Crystal record: Sn3SiGe (Imma)

This crystal was modelled from Sn3Si2 (Imma; itself made from Sn by substitution) by replacing 50% of the Si by Ge in an ordered pattern.

How was it computed?
r2SCAN: meta-GGA DFT, gave the structure
PBEsol: plane-wave DFT, relaxed for itself
PET-OMAD-S: machine-learned potential, relaxed for itself

Computing times, on virtual CPUs of a shared AMD EPYC server
Method | k-points | One run
r2SCAN | 7×7×7 | 2 min on 1 CPU
PBEsol | 7×7×7 | 81 s on 1 CPU
r2SCAN (second run) | 7×7×7 | 68 s on 1 CPU
HSE06 | 7×7×7 | 97 s on 16 CPUs
PET-OMAD-S | n/a | under 1 s on 1 CPU
One run is the wall time to compute the 10-atom cell from scratch, at fixed geometry with those k-points, plus any analysis of its bands, orbitals and charges, which differs between methods.

The hardness isn't simulated, but is estimated as 0.151 times the shear modulus, by Teter's empirical rule. In tests on known covalent crystals, that was typically within 20% of the measured hardness, and at times 50% off. It leaves out the hardening of real samples by alloying, dopants and other defects.

Where are the atoms?
The crystal is orthorhombic (Imma). Its primitive cell in fractional coordinates:
a, b, c = 4.33, 4.364, 15.819 Å; α, β, γ = 97.93°, 82.13°, 90°
Ge 0.1333 0.1167 0.2334
Ge 0.8667 0.8833 0.7666
Si 0.6747 0.0753 0.1507
Si 0.3253 0.9247 0.8493
Sn 0.5277 0.7223 0.4446
Sn 0.0841 0.6659 0.3317
Sn 0.7217 0.5283 0.0567
Sn 0.2783 0.4717 0.9433
Sn 0.9159 0.3341 0.6683
Sn 0.4723 0.2777 0.5554

What does the calculation predict?
Property | Method and value
Formation energy (eV/atom) | r2SCAN gives 0.118, PBEsol gives 0.105, PET-OMAD-S gives 0.093
Volume per atom (Å³) | r2SCAN gives 29.32, PBEsol gives 29.03, PET-OMAD-S gives 28.91
Bulk modulus (GPa) | r2SCAN gives 54, PBEsol gives 52, PET-OMAD-S gives 50
Vickers hardness estimate (GPa) | r2SCAN gives 5.0, PBEsol gives 4.1, PET-OMAD-S gives 3.2

It has no band gap in r2SCAN. It has none in HSE06 either.

What is known of its stability?
At 0 K, PBEsol finds no imaginary vibration at the zone centre. In r2SCAN it is unstable against its elements.